Cubic Rb3CrO3 from first principles

The starting structure is that of Rb3BiO3 (P213), with Bi replaced by Cr.

Method
VASP relaxed the atoms and the lattice in PBE+U, with PBE PAW potentials (O, Cr_pv, Rb_sv), a 520 eV cutoff, Gaussian smearing of 0.05 eV, U = 3.7 eV on Cr d and 3×3×3 k-points along the computed cell's own vectors. r2SCAN was run once at that geometry, with no U, from the same starting spins. Its potential for Cr has the 3p shell in the core. The spins are collinear and spin–orbit coupling is left out, so no moment has an orbital part. An atom's moment is the part within a sphere round it, so the atoms' moments needn't add up to the cell's. In a test, such moments on V to Ni lay typically 0.2 to 0.4 μB from measured ordered moments. In a test, a search of spin orders like the one below ended with antiparallel spins for three in four known antiferromagnets, and with parallel ones for seven in eight ferromagnets.

Computing times, on virtual CPUs of a shared Intel Xeon server
Method | k-points | Work | Runs | Total CPU time
PBE+U (VASP) | 3×3×3 | 1 cell of 28 atoms, relaxed | 5 | 1.9 h
r2SCAN (VASP) | 3×3×3 | 1 cell of 28 atoms, fixed geometry | 1 | 40 min
A total includes any relaxation, mostly from another method's geometry, and further runs for band edges, spin states, other properties or references, whose cells and meshes can differ.

A machine-learned potential finds that the relaxed structure, once disturbed, distorts and gains about 14 meV per atom or more. The PBE+U formation energy is against the pure elements, each relaxed by the same method but with no U on Cr. It includes the fitted corrections of Wang et al. (2021) that the Materials Project uses: −0.687 eV for each O and −1.999 eV for each Cr. In a test on known compounds, such values lay typically 0.05 eV per atom from measured enthalpies, and over 0.18 in one case of ten. It doesn't show whether the crystal is stable against other compounds.

Results
Net spin moment of the 28-atom cell: PBE+U gives 12.00 μB, r2SCAN gives 12.01 μB
Formation energy: PBE+U gives −1.694 eV/atom
Volume: PBE+U gives 25.17 Å³ per atom

In PBE+U the state given has parallel spins, and a gap at the computed k-points. Its spins started with sizes of 4 μB on Cr. The crystal was first relaxed from a start with parallel spins, and two other patterns of signs were then tried at that geometry. The first state is the one given. The nearest other had antiparallel spins that cancel, and lay within 1 meV per atom of Cr of it, above or below. So small a difference leaves the true order open. The relaxation kept the symmetry of the atoms and their starting spins. Any distortions of under 0.02 Å were then averaged out.

Structure
The crystal is cubic (P213). Its 28-atom cell in POSCAR format:
Rb3CrO3
1.0
8.8995 0 0
0 8.8995 0
0 0 8.8995
O Cr Rb
12 4 12
Direct
0.4339 0.0045 0.2062
0.9339 0.4955 0.7938
0.5661 0.5045 0.2938
0.4955 0.7938 0.9339
0.0045 0.2062 0.4339
0.2062 0.4339 0.0045
0.5045 0.2938 0.5661
0.9955 0.7062 0.0661
0.7062 0.0661 0.9955
0.0661 0.9955 0.7062
0.2938 0.5661 0.5045
0.7938 0.9339 0.4955
0.5294 0.9706 0.0294
0.9706 0.0294 0.5294
0.0294 0.5294 0.9706
0.4706 0.4706 0.4706
0.2589 0.2589 0.2589
0.2411 0.7411 0.7589
0.7589 0.2411 0.7411
0.7411 0.7589 0.2411
0.715 0.215 0.285
0.785 0.785 0.785
0.9824 0.5176 0.4824
0.5176 0.4824 0.9824
0.4824 0.9824 0.5176
0.0176 0.0176 0.0176
0.215 0.285 0.715
0.285 0.715 0.215

Spin moments in μB, in the same order of atoms:
PBE+U: −0.05 −0.05 −0.05 −0.05 −0.05 −0.05 −0.05 −0.05 −0.05 −0.05 −0.05 −0.05 2.84 2.84 2.84 2.84 0.01 0.01 0.01 0.01 0.00 0.00 0.00 0.00 0.00 0.00 0.00 0.00
r2SCAN: −0.03 −0.03 −0.03 −0.03 −0.03 −0.03 −0.03 −0.03 −0.03 −0.03 −0.03 −0.03 2.68 2.68 2.68 2.68 0.01 0.01 0.01 0.01 0.00 0.00 0.00 0.00 0.00 0.00 0.00 0.00